Tetragonal Ag2Cu2PBr from first principles

This crystal was built from Ag2Cu2PCl (P4mm; itself made from AgCuSe by substitution) by replacing Cl by Br.

We optimised the atoms and lattice with plane-wave LDA, keeping the symmetry.

Computing times, on virtual CPUs of a shared Intel Xeon (Granite Rapids) server
Method | k-points | One run
LDA | 9×9×6 | 90 s on 1 CPU
One run is the wall time to compute the 6-atom cell from scratch, at fixed geometry with those k-points, plus any analysis of its bands, orbitals and charges, which differs between methods.

The cell's proportions changed by 40% as it relaxed. A machine-learned potential finds that this structure, once disturbed, distorts and gains at least 21 meV per atom. The density of states is a broadened average over interpolated bands, and can be 20% or more from the value at the Fermi level itself. The formation energy's elemental references include the Br2 molecule and orthorhombic P.

The crystal is tetragonal (P4mm). Its primitive cell in POSCAR format:
Ag2Cu2PBr
1.0
3.719 0 0
0 3.719 0
0 0 7.499
P Br Cu Ag
1 1 2 2
Direct
0.5 0.5 0.7863
0 0 0.3673
0.5 0 0.963
0 0.5 0.963
0 0 0.7121
0.5 0.5 0.2112

Formation energy (eV/atom): LDA gives −0.007
Volume per atom (Å³): LDA gives 17.29
Density of states at E_F (states/eV per atom): LDA gives 0.24

It has no band gap in LDA. r2SCAN in a DFT program has no result, as it relaxes the crystal to another structure. The machine-learned potential SevenNet-0 has no result, as it relaxes the parent to another structure.